Computed properties of LaY3Sn4 (Cm)

LaY3Sn4 was derived from LaSn (Cmcm) by replacing 75% of the La by Y in an ordered pattern.

Method
We optimised the atoms and lattice with plane-wave r2SCAN, keeping the symmetry. For comparison we relaxed it with PBEsol and the machine-learned potential MACE-MPA-0.

Computing times, on virtual CPUs of a shared AMD EPYC server
Method | k-points | One run
r2SCAN | 6×6×6 | 2.6 min on 1 CPU
PBEsol | 6×6×6 | 1.7 min on 1 CPU
r2SCAN+SOC | 6×6×6 | 2.3 min on 4 CPUs
MACE-MPA-0 | n/a | under 1 s on 1 CPU
One run is the wall time to compute the 8-atom cell from scratch, at fixed geometry with those k-points, plus any analysis of its bands, orbitals and charges, which differs between methods.

The density of states is a broadened average over interpolated bands, and can be 20% or more from the value at the Fermi level itself.

Properties
Property | r2SCAN | PBEsol | MACE-MPA-0
Formation energy (eV/atom) | −0.866 | −0.830 | −0.769
Volume per atom (Å³) | 28.79 | 27.74 | 28.87
Bulk modulus (GPa) | 66 | 69 | 58
Density of states within 0.4 eV of E_F (states/eV per atom) | 0.57 | 0.62 | n/a
Shear modulus (GPa) | 35 | 35 | 32
Debye temperature from elasticity (K) | 253 | 252 | 244

It has no band gap in r2SCAN, and the states at the Fermi level are mainly Y d and Sn p.

Stability
At 0 K, PBEsol finds no imaginary vibration at the zone centre. Its r2SCAN energy of mixing from LaSn and YSn in the Cmcm structure is +20 meV/atom.

Structure
data_LaY3Sn4
_symmetry_space_group_name_H-M 'Cm'
_symmetry_Int_Tables_number 8
_cell_length_a 9.148
_cell_length_b 8.689
_cell_length_c 6.23
_cell_angle_alpha 90
_cell_angle_beta 111.53
_cell_angle_gamma 90
loop_
_atom_site_label
_atom_site_fract_x
_atom_site_fract_y
_atom_site_fract_z
Sn1 0.42 0.2516 0.1811
Sn2 0.3328 0 0.8265
Sn3 0.8259 0 0.8054
Y1 0.0579 0.2506 0.7309
La1 0.1949 0 0.2783
Y2 0.6906 0 0.2657